Computed properties of Mg2SiTe3Se (Cm)

This crystal was built from Mg2GeSe4 (I-42m) by replacing Ge by Si, then replacing 75% of the Se by Te in an ordered pattern.

Method
The geometry is from r2SCAN (our DFT code, 500 eV cutoff) under symmetry constraints. Single-point runs followed with the hybrid HSE06 (VASP). Values from PBEsol (our DFT code) follow a separate relaxation.

Computing times, on virtual CPUs of a shared AMD EPYC server
Method | k-points | One run
r2SCAN (our DFT code) | 5×5×5 | 1.7 min on 1 CPU
PBEsol (our DFT code) | 5×5×5 | 63 s on 1 CPU
HSE06 (VASP) | 3×3×3 | not given
HSEsol+SOC (our DFT code) | 3×3×3 | 3.5 min on 4 CPUs
One run is the wall time to compute the 7-atom cell from scratch, at fixed geometry with those k-points, plus any analysis of its bands, orbitals and charges, which differs between methods.

Spin-orbit coupling is left out of the properties listed below, though the crystal holds Te.

Structure
Monoclinic, Cm (No. 8), with a = 9.327 Å, b = 9.142 Å, c = 7.026 Å, β = 130.1°
Mg 4b (0.002, 0.238, 0.510)
Si 2a (0.004, 0, 0.990)
Te 2a (0.660, 0, 0.777), 4b (0.112, 0.239, 0.221)
Se 2a (0.108, 0, 0.770)

Mg has 1 Se at 2.60 and 3 Te at 2.80 to 2.81 Å; Si has 1 Se at 2.29 and 3 Te at 2.51 to 2.52 Å.

Stability
At 0 K, r2SCAN finds no imaginary vibration at the zone centre. Its r2SCAN energy of mixing from Mg2SiSe4 and Mg2SiTe4 in the I-42m structure is +8 meV/atom.

Properties
Property | r2SCAN | HSE06 | PBEsol
Band gap (eV) | 2.09 | 2.56 | 1.63
Formation energy (eV/atom) | −0.718 | n/a | −0.543
Volume per atom (Å³) | 32.74 | n/a | 31.68
Mean static permittivity | 7.8 | n/a | 9.0
Bulk modulus (GPa) | n/a | n/a | 24
Harmonic-mean electron mass (m_e) | 0.656 | n/a | 0.635

In r2SCAN the gap is indirect; the valence edge is mainly Te p; the conduction edge is mainly Te p and Si s. HLE16 in the program VASP disagrees on the harmonic-mean electron mass, giving 1.102 m_e.